Trigonal Pt5Au3 from first principles

Pt5Au3 was modelled from Pt5Pd3 (R-3m) by replacing Pd by Au.

PBEsol: plane-wave DFT (VASP), gave the structure
HSE06: hybrid DFT (VASP), at the PBEsol geometry
SevenNet-0: machine-learned potential, relaxed for itself

Computing times, on virtual CPUs of a shared Intel Xeon server
Method | k-points | One run
PBEsol (VASP) | 8×8×8 | 70 s on 2 CPUs
r2SCAN (VASP) | 8×8×8 | 2.2 min on 8 CPUs
HSE06 (VASP) | 6×6×6 | 24 min on 16 CPUs
M06-SX (VASP) | 6×6×6 | 30 min on 16 CPUs
SevenNet-0 | n/a | under 1 s on 1 CPU
One run is the wall time to compute the 8-atom cell from scratch, at fixed geometry with those k-points, plus any analysis of its bands, orbitals and charges, which differs between methods. HSE06 (VASP) takes its exact exchange from every second k-point along each axis. M06-SX (VASP) takes its exact exchange from every second k-point along each axis.

HSE06 tends to make a metal's bands too wide and its moments too large, so a GGA is often nearer to measurement. The density of states is a broadened average over interpolated bands, and can be 20% or more from the value at the Fermi level itself.

The crystal is trigonal (R-3m). Its primitive cell in JSON:
{"lattice_angstrom": [[2.8026, 1.6181, 4.6101], [-2.8026, 1.6181, 4.6101], [0.0, -3.2362, 4.6101]], "species": ["Au", "Au", "Au", "Pt", "Pt", "Pt", "Pt", "Pt"], "fractional": [[0.0, 0.0, 0.5], [0.5, 0.0, 0.0], [0.0, 0.5, 0.0], [0.0, 0.0, 0.0], [0.5, 0.5, 0.5], [0.5, 0.5, 0.0], [0.0, 0.5, 0.5], [0.5, 0.0, 0.5]]}

Formation energy (eV/atom): PBEsol gives 0.038, SevenNet-0 gives 0.059
Volume per atom (Å³): PBEsol gives 15.68, SevenNet-0 gives 16.55
Bulk modulus (GPa): SevenNet-0 gives 199
Density of states at E_F (states/eV per atom): PBEsol gives 0.84, HSE06 gives 0.53

It has no band gap in PBEsol, and the states at the Fermi level are mainly Pt d. It has none in HSE06 or M06-SX either. With 10×10×10 k-points in place of 8×8×8, PBEsol gives a density of states at E_F of 0.96 states/eV per atom.

At 0 K, SevenNet-0 finds no imaginary vibration in a supercell of 64 atoms. In PBEsol it is unstable against its elements.